Computed properties of NbVIr6 (P-6m2)

This crystal was built from VIr3 (P63/mmc) by replacing 50% of the V by Nb in an ordered pattern.

Method
Our DFT code relaxed the cell in r2SCAN, with our DFT code's soft PAW datasets, plane waves to 500 eV, Gaussian smearing of 0.1 eV. A copy was also relaxed with the hybrid HSE06 (our DFT code) and PBEsol (our DFT code).

Computing times, on virtual CPUs of a shared Intel Xeon server
Method | k-points | One run
r2SCAN (our DFT code) | 8×8×9 | 2.1 min on 1 CPU
PBEsol (our DFT code) | 8×8×9 | 92 s on 1 CPU
rMGGAC (VASP) | 8×8×9 | not given
r2SCAN+SOC (our DFT code) | 8×8×9 | 2.7 min on 2 CPUs
HSE06 (our DFT code) | 7×7×7 | 94 s on 6 CPUs
One run is the wall time to compute the 8-atom cell from scratch, at fixed geometry with those k-points, plus any analysis of its bands, orbitals and charges, which differs between methods.

HSE06 tends to make a metal's bands too wide and its moments too large, so a GGA is often nearer to measurement. The density of states is a broadened average over interpolated bands, and can be 20% or more from the value at the Fermi level itself.

Properties
Formation energy (eV/atom): r2SCAN gives −0.593, HSE06 gives −0.675, PBEsol gives −0.551
Volume per atom (Å³): r2SCAN gives 14.33, HSE06 gives 14.11, PBEsol gives 14.14
Bulk modulus (GPa): r2SCAN gives 341, HSE06 gives 362, PBEsol gives 349
Density of states within 0.4 eV of E_F (states/eV per atom): r2SCAN gives 0.42, HSE06 gives 0.31, PBEsol gives 0.46
Shear modulus (GPa): r2SCAN gives 199, HSE06 gives 215, PBEsol gives 206
Debye temperature from elasticity (K): r2SCAN gives 443, HSE06 gives 459, PBEsol gives 449

It has no band gap in r2SCAN, and the states at the Fermi level are mainly Ir d. It has none in HSE06 either.

Stability
At 0 K, PBEsol finds no imaginary vibration at the zone centre. Its r2SCAN energy of mixing from VIr3 and NbIr3 in the P63/mmc structure is +20 meV/atom.

Structure
{"space_group": "P-6m2 (No. 187)", "abc_angstrom": [5.489, 5.489, 4.393], "angles": [90, 90, 120], "sites": [["Nb", "1c", 0.3333, 0.6667, 0], ["V", "1f", 0.6667, 0.3333, 0.5], ["Ir", "3j", 0.3357, 0.1678, 0], ["Ir", "3k", 0.1635, 0.327, 0.5]]}